Monoclinic LiLu2RuO6 from first principles

LiLu2RuO6 was modelled from LiLa2RuO6 (C2/m) by replacing La by Lu.

PBEsol: plane-wave DFT (VASP), gave the structure
HSE06: hybrid DFT (VASP), at the PBEsol geometry
SevenNet-l3i5: machine-learned potential, relaxed for itself
r2SCAN: meta-GGA DFT (VASP), at the PBEsol geometry

Computing times, on virtual CPUs of a shared Intel Xeon server
Method | k-points | One run
PBEsol (VASP) | 7×7×7 | 2.9 min on 12 CPUs
r2SCAN (VASP) | 7×7×7 | 6.4 min on 8 CPUs
TASK (VASP) | 7×7×7 | 23 min on 8 CPUs
HSE06 (VASP) | 4×4×4 | 1.9 h on 16 CPUs
SevenNet-l3i5 | n/a | 1 s on 1 CPU
One run is the wall time to compute the 10-atom cell from scratch, at fixed geometry with those k-points, plus any analysis of its bands, orbitals and charges, which differs between methods.

A machine-learned potential finds that this structure, once disturbed, distorts and gains at least 8 meV per atom. The spins were started parallel, and another order may lie lower.

Monoclinic, C2/m (No. 12), with a = 9.514 Å, b = 5.307 Å, c = 5.280 Å, β = 123.5°
Li 2a (0, 0, 0)
O 4i (0.272, 0, 0.141), 8j (0.074, 0.251, 0.328)
Ru 2d (0, 1/2, 1/2)
Lu 4i (0.251, 0, 0.713)

Li has 6 O at 1.98 to 2.26 Å; Lu has 5 O at 2.16 to 2.23 Å; Ru has 6 O at 1.94 Å.

At 0 K, SevenNet-l3i5 finds it unstable against strain.

Band gap (eV): PBEsol gives 0.00, HSE06 gives 2.10, r2SCAN gives 0.79
Formation energy (eV/atom): PBEsol gives −2.435, SevenNet-l3i5 gives −2.406
Spin moment per atom (μB): PBEsol gives 0.30, HSE06 gives 0.30, r2SCAN gives 0.30
Volume per atom (Å³): PBEsol gives 11.12, SevenNet-l3i5 gives 11.67
Harmonic-mean hole mass (m_e): r2SCAN gives 1.84

It has no band gap in PBEsol. PBEsol+DMFT in the program w2dynamics has no result, as its self-consistent loop didn't settle.